Relaxed structures: WMo3S6Se2

One point defect at a time was put into WMo3S6Se2: Se vacancy (next to 3 W); S-on-Se antisite (next to 3 Mo); Mo vacancy (site 1 of 3). The perfect cell has 36 atoms. Its lattice was held, and the atoms relaxed.

WMo3S6Se2 (P3m1), relaxed in PBE+D3(BJ) (VASP):
{"group": "P3m1", "cell": {"a": 3.181, "c": 24.519}, "sites": [["Mo", "1b", "1/3", "2/3", 0.1239], ["Mo", "1b", "1/3", "2/3", 0.6235], ["Mo", "1c", "2/3", "1/3", 0.8783], ["S", "1b", "1/3", "2/3", 0.3059], ["S", "1b", "1/3", "2/3", 0.8149], ["S", "1b", "1/3", "2/3", 0.9418], ["S", "1c", "2/3", "1/3", 0.0605], ["S", "1c", "2/3", "1/3", 0.1873], ["S", "1c", "2/3", "1/3", 0.5607], ["Se", "1b", "1/3", "2/3", 0.44], ["Se", "1c", "2/3", "1/3", 0.6938], ["W", "1c", "2/3", "1/3", 0.3693]]}

A neutral Se vacancy (next to 3 W) in WMo3S6Se2 (P3m1), 36-atom cell, relaxed in PBE+D3(BJ) (VASP):
{"group": "P31m", "cell": {"a": 5.51, "c": 24.519}, "sites": [["Mo", "1a", 0, 0, 0.3766], ["Mo", "1a", 0, 0, 0.8763], ["Mo", "2b", "1/3", "2/3", 0.3767], ["Mo", "2b", "1/3", "2/3", 0.8763], ["Mo", "3c", 0, 0.6667, 0.1219], ["S", "1a", 0, 0, 0.0585], ["S", "1a", 0, 0, 0.1853], ["S", "1a", 0, 0, 0.6948], ["S", "2b", "1/3", "2/3", 0.0585], ["S", "2b", "1/3", "2/3", 0.1853], ["S", "2b", "1/3", "2/3", 0.6924], ["S", "3c", 0, 0.6666, 0.8129], ["S", "3c", 0, 0.6667, 0.9397], ["S", "3c", 0, 0.6672, 0.4395], ["Se", "2b", "1/3", "2/3", 0.5596], ["Se", "3c", 0, 0.6666, 0.3063], ["W", "3c", 0, 0.6788, 0.6301]]}

A neutral S-on-Se antisite (next to 3 Mo) in WMo3S6Se2 (P3m1), 36-atom cell, relaxed in PBE+D3(BJ) (VASP):
{"group": "P31m", "cell": {"a": 5.51, "c": 24.519}, "sites": [["Mo", "1a", 0, 0, 0.1222], ["Mo", "2b", "1/3", "2/3", 0.1224], ["Mo", "3c", 0, 0.33, 0.3753], ["Mo", "3c", 0, 0.3333, 0.8763], ["S", "1a", 0, 0, 0.3118], ["S", "1a", 0, 0, 0.4392], ["S", "1a", 0, 0, 0.8128], ["S", "1a", 0, 0, 0.9396], ["S", "2b", "1/3", "2/3", 0.4379], ["S", "2b", "1/3", "2/3", 0.8128], ["S", "2b", "1/3", "2/3", 0.9396], ["S", "3c", 0, 0.3327, 0.1857], ["S", "3c", 0, 0.3333, 0.6937], ["S", "3c", 0, 0.3335, 0.0588], ["Se", "2b", "1/3", "2/3", 0.305], ["Se", "3c", 0, 0.3335, 0.5595], ["W", "1a", 0, 0, 0.6303], ["W", "2b", "1/3", "2/3", 0.6303]]}

A neutral Mo vacancy (site 1 of 3) in WMo3S6Se2 (P3m1), 36-atom cell, spin-polarized, relaxed in PBE+D3(BJ) (VASP):
{"group": "P31m", "cell": {"a": 5.51, "c": 24.519}, "sites": [["Mo", "1a", 0, 0, 0.3766], ["Mo", "2b", "1/3", "2/3", 0.3766], ["Mo", "2b", "1/3", "2/3", 0.8757], ["Mo", "3c", 0, 0.6664, 0.1204], ["S", "1a", 0, 0, 0.0569], ["S", "1a", 0, 0, 0.1837], ["S", "1a", 0, 0, 0.6953], ["S", "2b", "1/3", "2/3", 0.0569], ["S", "2b", "1/3", "2/3", 0.1838], ["S", "2b", "1/3", "2/3", 0.6954], ["S", "3c", 0, 0.6525, 0.939], ["S", "3c", 0, 0.6528, 0.8129], ["S", "3c", 0, 0.6667, 0.4395], ["Se", "1a", 0, 0, 0.5613], ["Se", "2b", "1/3", "2/3", 0.5612], ["Se", "3c", 0, 0.6667, 0.3062], ["W", "3c", 0, 0.6663, 0.6322]]}
